Orthorhombic Ca4Bi2PN from first principles

This crystal was modelled from Sr4In2PN (Amm2; itself made from Ca2AuN by substitution) by replacing In by Bi, then replacing Sr by Ca.

Method
r2SCAN: meta-GGA DFT (our DFT code), gave the structure
PBE: plane-wave DFT (VASP), relaxed for itself
LDA+SOC: plane-wave DFT (our DFT code), at the r2SCAN geometry
PET-MAD-S 1.6: machine-learned potential, relaxed for itself

Computing times, on virtual CPUs of a shared Intel Xeon (Granite Rapids) server
Method | k-points | One run
r2SCAN (our DFT code) | 9×7×9 | 72 s on 4 CPUs
r2SCAN (VASP) | 9×7×9 | not given
PBE (VASP) | 9×7×9 | not given
LDA+SOC (our DFT code) | 9×7×9 | 11 min on 2 CPUs
r2SCAN+SOC (our DFT code) | 9×7×9 | 11 min on 4 CPUs
PET-MAD-S 1.6 | n/a | under 1 s on 1 CPU
One run is the wall time to compute the 8-atom cell from scratch, at fixed geometry with those k-points, plus any analysis of its bands, orbitals and charges, which differs between methods.

The density of states is a broadened average over interpolated bands, and can be 20% or more from the value at the Fermi level itself. The formation energy's elemental references include orthorhombic P.

Structure
The crystal is orthorhombic (Amm2). Its primitive cell in extended XYZ format, in Å:
8
Lattice="0 -3.834 0 5.4541 0 0 0 1.917 10.1461" pbc="T T T"
N 2.727 0 3.871
P 0 -1.917 6.198
Ca 0 0 8.141
Ca 2.727 -1.917 2.343
Ca 0 0 4.198
Ca 2.727 -1.917 5.486
Bi 2.727 -1.917 9.497
Bi 0 0 0.852

Properties
Property | r2SCAN | PBE | LDA+SOC | PET-MAD-S 1.6
Formation energy (eV/atom) | −0.890 | −0.761 | n/a | −0.899
Volume per atom (Å³) | 26.52 | 26.89 | n/a | 26.58
Density of states at E_F (states/eV per atom) | 0.18 | 0.21 | 0.26 | n/a

It has no band gap in r2SCAN, and the states at the Fermi level are mainly Bi p.

Stability
At 0 K, PET-MAD-S 1.6 finds it unstable, with imaginary vibration at the zone centre (down to 99i cm⁻¹).